Relaxed structures: In3GaP2As2

In In3GaP2As2, every P atom was replaced by N or Sb. Each began in the structure of In3GaP2As2, and the atoms and the lattice relaxed within its symmetry.

In3GaP2As2 (P3m1), relaxed in PBE (SIESTA):
{"group": "P3m1", "cell": {"a": 4.236, "c": 13.947}, "sites": [["As", "1b", "1/3", "2/3", 0.8196], ["As", "1c", "2/3", "1/3", 0.0565], ["Ga", "1b", "1/3", "2/3", 0.0001], ["In", "1b", "1/3", "2/3", 0.4994], ["In", "1c", "2/3", "1/3", 0.2503], ["In", "1c", "2/3", "1/3", 0.7481], ["P", "1b", "1/3", "2/3", 0.3129], ["P", "1c", "2/3", "1/3", 0.562]]}

In3GaN2As2 (P3m1), relaxed in PBE (SIESTA):
{"group": "P3m1", "cell": {"a": 3.912, "c": 12.933}, "sites": [["As", "1b", "1/3", "2/3", 0.8092], ["As", "1c", "2/3", "1/3", 0.0734], ["Ga", "1b", "1/3", "2/3", 0.0028], ["In", "1b", "1/3", "2/3", 0.4979], ["In", "1c", "2/3", "1/3", 0.2841], ["In", "1c", "2/3", "1/3", 0.7121], ["N", "1b", "1/3", "2/3", 0.3277], ["N", "1c", "2/3", "1/3", 0.5417]]}

In3GaSb2As2 (P3m1), relaxed in PBEsol (VASP):
{"group": "P3m1", "cell": {"a": 4.376, "c": 14.46}, "sites": [["As", "1b", "1/3", "2/3", 0.8275], ["As", "1c", "2/3", "1/3", 0.0459], ["Ga", "1b", "1/3", "2/3", 0.999], ["In", "1b", "1/3", "2/3", 0.4986], ["In", "1c", "2/3", "1/3", 0.2285], ["In", "1c", "2/3", "1/3", 0.7699], ["Sb", "1b", "1/3", "2/3", 0.3051], ["Sb", "1c", "2/3", "1/3", 0.5745]]}

In3GaSb2As2 (P3m1), relaxed in PBE (SIESTA):
{"group": "P3m1", "cell": {"a": 4.478, "c": 14.774}, "sites": [["As", "1b", "1/3", "2/3", 0.8271], ["As", "1c", "2/3", "1/3", 0.0467], ["Ga", "1b", "1/3", "2/3", 0.9991], ["In", "1b", "1/3", "2/3", 0.4987], ["In", "1c", "2/3", "1/3", 0.2294], ["In", "1c", "2/3", "1/3", 0.7692], ["Sb", "1b", "1/3", "2/3", 0.305], ["Sb", "1c", "2/3", "1/3", 0.5737]]}
